Tetragonal NaHgH2O2 from first principles

This crystal was derived from NaLiH2O2 (C2; itself made from LiOH by substitution) by replacing Li by Hg.

Method
VASP relaxed the cell in PBEsol, with PBE PAW potentials (H, O, Na_pv, Hg), a 520 eV cutoff, Gaussian smearing of 0.1 eV. A copy was also relaxed with the machine-learned potential MACE-MPA-0.

Computing times, on virtual CPUs of a shared server
Method | k-points | One run
PBEsol (VASP) | 9×9×12 | 3 min on 1 CPU
LAK (VASP) | 9×9×12 | 9.2 min on 2 CPUs
MACE-MPA-0 | n/a | under 1 s on 1 CPU
One run is the wall time to compute the 6-atom cell from scratch, at fixed geometry with those k-points, plus any analysis of its bands, orbitals and charges, which differs between methods.

The cell's proportions changed by 24% as it relaxed. A machine-learned potential finds that this structure, once disturbed, distorts and gains at least 64 meV per atom. The density of states is a broadened average over interpolated bands, and can be 20% or more from the value at the Fermi level itself.

Properties
Property | Method and value
Formation energy (eV/atom) | PBEsol gives −0.888, MACE-MPA-0 gives −0.944
Volume per atom (Å³) | PBEsol gives 11.77, MACE-MPA-0 gives 13.07
Bulk modulus (GPa) | MACE-MPA-0 gives 22
Density of states at E_F (states/eV per atom) | PBEsol gives 0.17

It has no band gap in PBEsol, and the states at the Fermi level are mainly O p and Hg s.

Stability
At 0 K, MACE-MPA-0 finds it unstable, with imaginary vibration in a supercell of 48 atoms (down to 217i cm⁻¹).

Structure
data_NaHgH2O2
_symmetry_space_group_name_H-M 'P-4m2'
_symmetry_Int_Tables_number 115
_cell_length_a 4.884
_cell_length_b 4.884
_cell_length_c 2.96
_cell_angle_alpha 90
_cell_angle_beta 90
_cell_angle_gamma 90
loop_
_atom_site_label
_atom_site_fract_x
_atom_site_fract_y
_atom_site_fract_z
H1 0.5 0 0.0034
Hg1 0.5 0.5 0.5
O1 0 0.5 0.3306
Na1 0 0 0.5